Mg2Zn2OTe3 (Cm)

Mg2Zn2OTe3 was modelled from Mg2Zn2STe3 (Cm; itself made from ZnTe by substitution) by replacing S by O.

Structure relaxed by r2SCAN in our DFT code. Also run on that structure: the hybrid HSE06 (VASP). Relaxed separately: PBEsol (our DFT code).

Computing times, on virtual CPUs of a shared AMD EPYC server
Method | k-points | One run
r2SCAN (our DFT code) | 6×6×4 | 1.7 min on 1 CPU
PBEsol (our DFT code) | 6×6×4 | 58 s on 1 CPU
r2SCAN+D3(BJ)-ATM (our DFT code) | 6×6×4 | 44 s on 1 CPU
HSE06 (VASP) | 4×4×2 | not given
B3LYP (our DFT code) | 4×4×2 | 93 s on 1 CPU
One run is the wall time to compute the 8-atom cell from scratch, at fixed geometry with those k-points, plus any analysis of its bands, orbitals and charges, which differs between methods.

A machine-learned potential finds that this structure, once disturbed, distorts and gains at least 69 meV per atom. Spin-orbit coupling is left out of the properties listed below, though the crystal holds Te.

data_Mg2Zn2OTe3
_symmetry_space_group_name_H-M 'Cm'
_symmetry_Int_Tables_number 8
_cell_length_a 14.024
_cell_length_b 4.24
_cell_length_c 6.987
_cell_angle_alpha 90
_cell_angle_beta 105.6
_cell_angle_gamma 90
loop_
_atom_site_label
_atom_site_fract_x
_atom_site_fract_y
_atom_site_fract_z
Mg1 0.9257 0 0.65
Mg2 0.1202 0 0.4528
O1 0.0668 0 0.6849
Zn1 0.3597 0 0.1113
Zn2 0.6056 0 0.8299
Te1 0.323 0 0.4498
Te2 0.5536 0 0.17
Te3 0.7953 0 0.9013

At 0 K, PBEsol finds it unstable, with imaginary vibration at the zone centre (down to 154i cm⁻¹).

Property | Method and value
Band gap (eV) | r2SCAN gives 0.38, HSE06 gives 0.72, PBEsol gives 0.17
Formation energy (eV/atom) | r2SCAN gives −0.977, PBEsol gives −0.811
Volume per atom (Å³) | r2SCAN gives 25.01, PBEsol gives 24.10
Harmonic-mean electron mass (m_e) | r2SCAN gives 0.143
Harmonic-mean hole mass (m_e) | r2SCAN gives 0.29
Highest TO phonon at Γ (cm⁻¹) | PBEsol gives 590

In r2SCAN the valence edge is mainly Te p. The hybrid B3LYP in our DFT code disagrees on the band gap, giving 1.09 eV.